Relaxed structures: Bi3SbTe6

In Bi3SbTe6, every Bi atom was replaced by Sc, Ga or In. Each began in the structure of Bi3SbTe6, and the atoms and the lattice relaxed within its symmetry.

In3SbTe6 (R3m), held on the lattice of Bi3SbTe6, relaxed in PBE+D3(BJ) (VASP):
{"group": "R3m", "cell": {"a": 4.359, "c": 60.306}, "sites": [["In", "3a", 0, 0, 0.2991], ["In", "3a", 0, 0, 0.6976], ["In", "3a", 0, 0, 0.802], ["Sb", "3a", 0, 0, 0.2006], ["Te", "3a", 0, 0, 0.1108], ["Te", "3a", 0, 0, 0.3887], ["Te", "3a", 0, 0, 0.5014], ["Te", "3a", 0, 0, 0.607], ["Te", "3a", 0, 0, 0.8952], ["Te", "3a", 0, 0, 0.9975]]}
